Relaxed structures: In2B2As3Sb

In In2B2As3Sb, a fraction x of the In atoms was replaced by Ga. Every composition used one cell of 16 atoms with 4 of these sites, and the atoms and the lattice relaxed.

In2B2As3Sb (P1), relaxed in r2SCAN (VASP):
16
Lattice="-6.4796 1.9029 -0.0337 -0.0011 7.6079 -0.0018 1.1434 -3.8024 -6.9522" pbc="T T T"
B -3.072 -1.9 -6.643
B -3.073 1.904 -6.644
As -2.654 0.002 -5.612
As -2.654 3.806 -5.613
In -0.115 -0.003 -4.855
In -0.116 3.801 -4.856
In -3.563 0.005 -3.182
In -3.563 3.809 -3.183
As 0.339 1.899 -3.125
As 0.339 5.703 -3.126
Sb -2.687 1.907 -1.407
Sb -2.688 5.711 -1.408
B -0.388 1.902 -1.164
B -0.389 5.706 -1.165
As -6.252 1.902 -0.203
As -6.253 5.706 -0.204

In2B2As3Sb (P1), relaxed in PBEsol (VASP):
16
Lattice="-6.4537 1.8575 -0.0279 -0.0001 7.4296 -0.0016 1.1449 -3.7133 -7.0048" pbc="T T T"
B -3.058 -1.856 -6.693
B -3.058 1.859 -6.694
As -2.632 0.002 -5.664
As -2.632 3.717 -5.664
In -0.091 0.001 -4.908
In -0.091 3.716 -4.909
In -3.557 -0.001 -3.232
In -3.557 3.714 -3.233
As 0.324 1.859 -3.121
As 0.324 5.574 -3.122
Sb -2.671 1.857 -1.386
Sb -2.671 5.572 -1.387
B -0.384 1.857 -1.159
B -0.384 5.572 -1.16
As -6.227 1.858 -0.204
As -6.227 5.573 -0.205

In3GaB4As6Sb2 (P1), relaxed in PBEsol (VASP):
16
Lattice="-6.4017 1.8569 -0.0391 0.0021 7.4348 -0.0021 1.1221 -3.7152 -6.8826" pbc="T T T"
B -3.073 -1.855 -6.564
B -3.023 1.86 -6.591
As -2.626 3.726 -5.577
As -2.662 -0.005 -5.485
In -0.113 -0.053 -4.814
In -0.107 3.771 -4.805
In -3.598 3.701 -3.199
Ga -3.451 0.009 -3.126
As 0.246 1.856 -3.099
As -5.868 7.438 -3.087
Sb -2.644 5.59 -1.463
Sb -2.701 1.84 -1.406
B -0.358 5.58 -1.167
B -0.42 1.858 -1.14
As -6.203 1.859 -0.209
As -6.181 5.576 -0.215

InGaB2As3Sb (P1), relaxed in PBEsol (VASP):
16
Lattice="-6.3555 1.8482 -0.0184 0.002 7.3997 -0.0081 1.1376 -3.692 -6.7847" pbc="T T T"
B -2.949 1.868 -6.464
B -3.023 -1.848 -6.428
As -2.471 3.72 -5.459
As -2.616 0.001 -5.384
In -0.086 -0.047 -4.759
Ga -0.08 3.741 -4.713
In -3.584 3.696 -3.17
Ga -3.451 0 -3.071
As 0.22 1.909 -3.118
As 0.491 5.494 -3.077
Sb -2.698 1.842 -1.386
Sb -2.623 5.557 -1.438
B -0.355 5.546 -1.162
B -0.411 1.862 -1.127
As -6.119 5.564 -0.193
As -6.186 1.84 -0.124

InGa3B4As6Sb2 (P1), relaxed in PBEsol (VASP):
16
Lattice="-6.2963 1.8675 -0.0218 0.0003 7.471 -0.0011 1.1217 -3.7346 -6.6246" pbc="T T T"
B -2.984 -1.878 -6.279
B -2.957 1.879 -6.29
As -2.609 0 -5.263
As -2.495 3.737 -5.238
In -0.104 -0.003 -4.616
Ga -0.094 3.736 -4.584
Ga -3.463 -0.009 -3.004
As 0.431 1.929 -3.038
Ga -3.459 3.747 -3.017
As 0.433 5.541 -3.034
Sb -2.681 1.875 -1.452
Sb -2.652 5.599 -1.449
B -0.395 1.883 -1.13
B -0.394 5.589 -1.133
As -6.094 5.615 -0.189
As -6.143 1.855 -0.129

Ga2B2As3Sb (P1), relaxed in r2SCAN (VASP):
16
Lattice="-6.2633 1.8695 -0.0123 -0.0002 7.4774 0 1.1258 -3.7389 -6.5363" pbc="T T T"
B -2.932 -1.869 -6.168
B -2.932 1.87 -6.168
As -2.466 0 -5.142
As -2.466 3.739 -5.142
Ga -0.088 0 -4.53
Ga -0.088 3.739 -4.53
As 0.41 1.87 -3.072
As 0.41 5.608 -3.072
Ga -3.452 -0.001 -2.96
Ga -3.452 3.737 -2.96
Sb -2.673 1.868 -1.441
Sb -2.673 5.607 -1.441
B -0.4 1.87 -1.131
B -0.4 5.608 -1.131
As -6.099 1.87 -0.11
As -6.099 5.609 -0.11

Ga2B2As3Sb (P1), relaxed in PBEsol (VASP):
16
Lattice="-6.2461 1.8562 -0.0089 -0.0001 7.4245 0 1.1263 -3.7125 -6.5312" pbc="T T T"
B -2.921 -1.856 -6.163
B -2.921 1.856 -6.163
As -2.46 0 -5.151
As -2.46 3.712 -5.151
Ga -0.085 0.001 -4.532
Ga -0.085 3.713 -4.532
As 0.402 1.857 -3.056
As 0.402 5.569 -3.056
Ga -3.445 -0.002 -2.968
Ga -3.445 3.71 -2.968
Sb -2.656 1.854 -1.425
Sb -2.656 5.567 -1.425
B -0.393 1.856 -1.117
B -0.393 5.569 -1.117
As -6.08 1.857 -0.11
As -6.08 5.569 -0.11
